Relaxed structures: BeTe

Biaxial strain was applied to BeTe in the (110) plane. Positive strain is tensile. The atoms and the rest of the lattice relaxed, so that the only stress is the imposed one.

BeTe (F-43m), relaxed in WC (GPAW):
{"group": "F-43m", "cell": {"a": 5.614}, "sites": [["Be", "4a", 0, 0, 0], ["Te", "4c", 0.25, 0.25, 0.25]]}

BeTe (F-43m), relaxed in vdW-DF3-opt1 (Quantum ESPRESSO):
{"group": "F-43m", "cell": {"a": 5.63}, "sites": [["Be", "4a", 0, 0, 0], ["Te", "4d", 0.25, 0.25, 0.75]]}

BeTe (F-43m), -1.2% biaxial strain in the (110) plane, relaxed in r2SCAN (VASP):
{"group": "Imm2", "cell": {"a": 3.956, "b": 4.028, "c": 5.595}, "sites": [["Be", "2a", 0, 0, 0.9989], ["Te", "2b", 0, 0.5, 0.7511]]}

BeTe (F-43m), -1.2% biaxial strain in the (110) plane, relaxed in PBEsol (Quantum ESPRESSO):
{"group": "Imm2", "cell": {"a": 3.917, "b": 3.99, "c": 5.54}, "sites": [["Be", "2a", 0, 0, 0.9987], ["Te", "2b", 0, 0.5, 0.7513]]}

BeTe (F-43m), -1.2% biaxial strain in the (110) plane, relaxed in WC (GPAW):
{"group": "Imm2", "cell": {"a": 3.922, "b": 3.996, "c": 5.547}, "sites": [["Be", "2a", 0, 0, 0.9987], ["Te", "2b", 0, 0.5, 0.7513]]}

BeTe (F-43m), -1.2% biaxial strain in the (110) plane, relaxed in vdW-DF3-opt1 (Quantum ESPRESSO):
{"group": "Imm2", "cell": {"a": 3.933, "b": 4.006, "c": 5.562}, "sites": [["Be", "2a", 0, 0, 0.9988], ["Te", "2b", 0, 0.5, 0.7512]]}

BeTe (F-43m), -1.2% biaxial strain in the (110) plane, relaxed in r2SCAN+D3(BJ) (GPAW):
{"group": "Imm2", "cell": {"a": 3.926, "b": 3.997, "c": 5.552}, "sites": [["Be", "2a", 0, 0, 0.9988], ["Te", "2b", 0, 0.5, 0.7512]]}

BeTe (F-43m), +1.2% biaxial strain in the (110) plane, relaxed in r2SCAN (VASP):
{"group": "Imm2", "cell": {"a": 3.983, "b": 4.052, "c": 5.731}, "sites": [["Be", "2a", 0, 0, 0.0009], ["Te", "2b", 0, 0.5, 0.2491]]}

BeTe (F-43m), +1.2% biaxial strain in the (110) plane, relaxed in WC (GPAW):
{"group": "Imm2", "cell": {"a": 3.947, "b": 4.018, "c": 5.682}, "sites": [["Be", "2a", 0, 0, 0.9989], ["Te", "2b", 0, 0.5, 0.7511]]}

BeTe (F-43m), +1.2% biaxial strain in the (110) plane, relaxed in vdW-DF3-opt1 (Quantum ESPRESSO):
{"group": "Imm2", "cell": {"a": 3.959, "b": 4.029, "c": 5.697}, "sites": [["Be", "2a", 0, 0, 0.999], ["Te", "2b", 0, 0.5, 0.751]]}

BeTe (F-43m), +1.2% biaxial strain in the (110) plane, relaxed in r2SCAN+D3(BJ) (GPAW):
{"group": "Imm2", "cell": {"a": 3.952, "b": 4.021, "c": 5.687}, "sites": [["Be", "2a", 0, 0, 0.001], ["Te", "2b", 0, 0.5, 0.249]]}

BeTe (F-43m), +2.4% biaxial strain in the (110) plane, relaxed in r2SCAN (VASP):
{"group": "Imm2", "cell": {"a": 3.964, "b": 4.1, "c": 5.799}, "sites": [["Be", "2a", 0, 0, 0.9985], ["Te", "2b", 0, 0.5, 0.7515]]}

BeTe (F-43m), +2.4% biaxial strain in the (110) plane, relaxed in WC (GPAW):
{"group": "Imm2", "cell": {"a": 3.927, "b": 4.065, "c": 5.749}, "sites": [["Be", "2a", 0, 0, 0.9981], ["Te", "2b", 0, 0.5, 0.7519]]}

BeTe (F-43m), +2.4% biaxial strain in the (110) plane, relaxed in vdW-DF3-opt1 (Quantum ESPRESSO):
{"group": "Imm2", "cell": {"a": 3.939, "b": 4.076, "c": 5.765}, "sites": [["Be", "2a", 0, 0, 0.9982], ["Te", "2b", 0, 0.5, 0.7518]]}

BeTe (F-43m), +2.4% biaxial strain in the (110) plane, relaxed in r2SCAN+D3(BJ) (GPAW):
{"group": "Imm2", "cell": {"a": 3.934, "b": 4.069, "c": 5.754}, "sites": [["Be", "2a", 0, 0, 0.0017], ["Te", "2b", 0, 0.5, 0.2483]]}

BeTe (F-43m), +2.4% biaxial strain in the (110) plane, other dimensions held, relaxed in r2SCAN (VASP):
{"group": "Imm2", "cell": {"a": 4.004, "b": 4.1, "c": 5.799}, "sites": [["Be", "2a", 0, 0, 0.999], ["Te", "2b", 0, 0.5, 0.751]]}

BeTe (F-43m), +2.4% biaxial strain in the (110) plane, other dimensions held, relaxed in PBEsol (Quantum ESPRESSO):
{"group": "Imm2", "cell": {"a": 3.965, "b": 4.06, "c": 5.742}, "sites": [["Be", "2a", 0, 0, 0.9987], ["Te", "2b", 0, 0.5, 0.7513]]}

BeTe (F-43m), +2.4% biaxial strain in the (110) plane, other dimensions held, relaxed in WC (GPAW):
{"group": "Imm2", "cell": {"a": 3.97, "b": 4.065, "c": 5.749}, "sites": [["Be", "2a", 0, 0, 0.9987], ["Te", "2b", 0, 0.5, 0.7513]]}

BeTe (F-43m), +2.4% biaxial strain in the (110) plane, other dimensions held, relaxed in vdW-DF3-opt1 (Quantum ESPRESSO):
{"group": "Imm2", "cell": {"a": 3.981, "b": 4.076, "c": 5.765}, "sites": [["Be", "2a", 0, 0, 0.9988], ["Te", "2b", 0, 0.5, 0.7512]]}

BeTe (F-43m), +2.4% biaxial strain in the (110) plane, other dimensions held, relaxed in r2SCAN+D3(BJ) (GPAW):
{"group": "Imm2", "cell": {"a": 3.973, "b": 4.069, "c": 5.754}, "sites": [["Be", "2a", 0, 0, 0.0012], ["Te", "2b", 0, 0.5, 0.2488]]}
